Computed properties of Mg4ZnIn5 (P4/mmm)

The starting structure is a calculated one from the Alexandria database (agm003645255).

Method
r2SCAN: meta-GGA DFT (our DFT code), gave the structure
PET-OMat-S: machine-learned potential, relaxed for itself

Computing times, on virtual CPUs of a shared AMD EPYC server
Method | k-points | One run
r2SCAN (our DFT code) | 9×9×2 | 57 s on 1 CPU
r2SCAN (VASP) | 9×9×2 | not given
r2SCAN+SOC (our DFT code) | 9×9×2 | 50 s on 2 CPUs
HSE06 (our DFT code) | 9×9×2 | 60 s on 6 CPUs
PET-OMat-S | n/a | under 1 s on 1 CPU
One run is the wall time to compute the 10-atom cell from scratch, at fixed geometry with those k-points, plus any analysis of its bands, orbitals and charges, which differs between methods.

The density of states is a broadened average over interpolated bands, and can be 20% or more from the value at the Fermi level itself.

Structure
data_Mg4ZnIn5
_symmetry_space_group_name_H-M 'P4/mmm'
_symmetry_Int_Tables_number 123
_cell_length_a 3.183
_cell_length_b 3.183
_cell_length_c 21.829
_cell_angle_alpha 90
_cell_angle_beta 90
_cell_angle_gamma 90
loop_
_atom_site_label
_atom_site_fract_x
_atom_site_fract_y
_atom_site_fract_z
Mg1 0 0 0.1971
Mg2 0 0 0.3987
Zn1 0 0 0
In1 0.5 0.5 0.5
In2 0.5 0.5 0.0946
In3 0.5 0.5 0.2979

Properties
Property | r2SCAN | PET-OMat-S
Formation energy (eV/atom) | −0.084 | −0.056
Volume per atom (Å³) | 22.12 | 23.21
Density of states at E_F (states/eV per atom) | 0.33 | n/a

It has no band gap in r2SCAN. It has none in HSE06 either. With 13×13×3 k-points in place of 9×9×2, r2SCAN gives a density of states at E_F of 0.37 states/eV per atom.

Stability
At 0 K, PET-OMat-S finds a vibration that is very soft or unstable.